LaBiAl2O6 (P4/nbm)

LaBiAl2O6 was modelled from LaYAl2O6 (I-42m; itself made from LaAlO3 by substitution) by replacing Y by Bi, then rearranging the Bi and La atoms into a pattern of space group P4/nbm.

The geometry is from PBEsol (420 eV cutoff) under symmetry constraints. Single-point runs followed with the hybrid HSEsol. Values from the machine-learned potential MACE-MPA-0 follow a separate relaxation.

Computing times, on virtual CPUs of a shared Intel Xeon (Granite Rapids) server
Method | k-points | One run
PBEsol | 4×4×3 | 57 s on 1 CPU
r2SCAN+D3(BJ) | 4×4×3 | 32 s on 1 CPU
HSEsol | 2×2×2 | 1.8 min on 1 CPU
MACE-MPA-0 | n/a | under 1 s on 1 CPU
One run is the wall time to compute the 20-atom cell from scratch, at fixed geometry with those k-points, plus any analysis of its bands, orbitals and charges, which differs between methods.

A machine-learned potential finds that this structure, once disturbed, distorts and gains at least 8 meV per atom. Spin-orbit coupling is left out of the properties listed below, though the crystal holds Bi.

The crystal is tetragonal (P4/nbm). Its primitive cell in extended XYZ format, in Å:
20
Lattice="0 0 5.3173 0 5.3173 0 -7.5919 0 0" pbc="T T T"
O -5.666 1.534 1.534
O -1.867 4.192 4.192
O -1.867 1.125 1.125
O -5.666 3.784 3.784
O -5.666 1.125 4.192
O -1.867 3.784 1.534
O -5.666 4.192 1.125
O -1.867 1.534 3.784
O -7.563 0 2.659
O -3.767 2.659 0
O -7.563 2.659 0
O -3.767 0 2.659
Al -5.677 0 2.659
Al -1.856 2.659 0
Al -5.677 2.659 0
Al -1.856 0 2.659
Bi -7.563 0 0
Bi -7.563 2.659 2.659
La -3.767 2.659 2.659
La -3.767 0 0

At 0 K, PBEsol finds it unstable, with imaginary vibration at the zone centre (down to 122i cm⁻¹). In PBEsol another ordering, of space group I-42m, lies 4 meV/atom lower.

Band gap (eV): PBEsol gives 2.92, HSEsol gives 4.08
Formation energy (eV/atom): PBEsol gives −2.768, MACE-MPA-0 gives −2.824
Volume per atom (Å³): PBEsol gives 10.73, MACE-MPA-0 gives 11.18
Harmonic-mean electron mass (m_e): PBEsol gives 0.589

In PBEsol the gap is indirect; the valence edge is mainly O p.